Crystal record: BaNb2Ta2O11 (R-3m)

This crystal was built from BaNb2V2O11 (R-3m) by replacing V by Ta.

We optimised the atoms and lattice with plane-wave PBE in VASP, keeping the symmetry. For comparison we relaxed it with the machine-learned potential PET-OMat-S+D3(BJ).

Computing times, on virtual CPUs of a shared server
Method | k-points | One run
PBE (VASP) | 6×6×6 | 2.8 min on 4 CPUs
PET-OMat-S+D3(BJ) | n/a | under 1 s on 1 CPU
One run is the wall time to compute the 16-atom cell from scratch, at fixed geometry with those k-points, plus any analysis of its bands, orbitals and charges, which differs between methods.

A machine-learned potential finds that this structure, once disturbed, distorts and gains at least 5 meV per atom.

The crystal is trigonal (R-3m). Its primitive cell in POSCAR format:
BaNb2Ta2O11
1.0
5.789 0 0
2.8945 -5.0134 0
-2.8945 -1.6711 -9.4656
O Ta Nb Ba
11 2 2 1
Direct
0 0 0.5
0.5 0 0.5
0.5 0.5 0.5
0.0157 0.2229 0.2543
0.4772 0.7614 0.2543
0.0157 0.7614 0.2543
0.9843 0.7771 0.7457
0.5228 0.2386 0.7457
0.9843 0.2386 0.7457
0.6712 0.6644 0.0068
0.3288 0.3356 0.9932
0.7985 0.6007 0.1978
0.2015 0.3993 0.8022
0.265 0.8675 0.3976
0.735 0.1325 0.6024
0 0 0

Property | PBE | PET-OMat-S+D3(BJ)
Band gap (eV) | 2.55 | n/a
Formation energy (eV/atom) | −2.809 | n/a
Volume per atom (Å³) | 17.17 | 17.07
Bulk modulus (GPa) | n/a | 85
Harmonic-mean electron mass (m_e) | 0.885 | n/a

In PBE the valence edge is mainly O p; the conduction edge is mainly Nb d.

At 0 K, PET-OMat-S+D3(BJ) finds it unstable, with imaginary vibration at the zone centre (down to 49i cm⁻¹).